Relaxed structures: InGa2N3

A uniaxial stress strained InGa2N3 along [100]. Positive strain is tensile. Indices refer to the conventional cell of the ordered crystal (Cmc21). The atoms and the rest of the lattice relaxed, so that the only stress is the imposed one.

InGa2N3 (Cmc21), -0.5% uniaxial strain along [100], relaxed in PBEsol (Quantum ESPRESSO):
{"group": "Cmc2_1", "cell": {"a": 3.263, "b": 17.211, "c": 5.369}, "sites": [["Ga", "4a", 0, 0.2211, 0.5017], ["Ga", "4a", 0, 0.4437, 0.9991], ["In", "4a", 0, 0.1118, 0.0001], ["N", "4a", 0, 0.1121, 0.599], ["N", "4a", 0, 0.2299, 0.1351], ["N", "4a", 0, 0.4531, 0.6401]]}

InGa2N3 (Cmc21), -1% uniaxial strain along [100], relaxed in PBEsol (Quantum ESPRESSO):
{"group": "Cmc2_1", "cell": {"a": 3.246, "b": 17.241, "c": 5.374}, "sites": [["Ga", "4a", 0, 0.2211, 0.5015], ["Ga", "4a", 0, 0.4438, 0.9989], ["In", "4a", 0, 0.1119, 0.9998], ["N", "4a", 0, 0.1123, 0.5992], ["N", "4a", 0, 0.2297, 0.1353], ["N", "4a", 0, 0.4533, 0.6404]]}

InGa2N3 (Cmc21), -1.5% uniaxial strain along [100], relaxed in PBEsol (Quantum ESPRESSO):
{"group": "Cmc2_1", "cell": {"a": 3.23, "b": 17.268, "c": 5.379}, "sites": [["Ga", "4a", 0, 0.221, 0.9987], ["Ga", "4a", 0, 0.4439, 0.5013], ["In", "4a", 0, 0.112, 0.5005], ["N", "4a", 0, 0.1125, 0.9006], ["N", "4a", 0, 0.2295, 0.3645], ["N", "4a", 0, 0.4535, 0.8594]]}

InGa2N3 (Cmc21), -1.5% uniaxial strain along [100], other dimensions held, relaxed in PBEsol (Quantum ESPRESSO):
{"group": "Cmc2_1", "cell": {"a": 3.23, "b": 17.188, "c": 5.364}, "sites": [["Ga", "4a", 0, 0.2211, 0.9986], ["Ga", "4a", 0, 0.4438, 0.5012], ["In", "4a", 0, 0.112, 0.5006], ["N", "4a", 0, 0.1124, 0.9007], ["N", "4a", 0, 0.2297, 0.3645], ["N", "4a", 0, 0.4534, 0.8593]]}
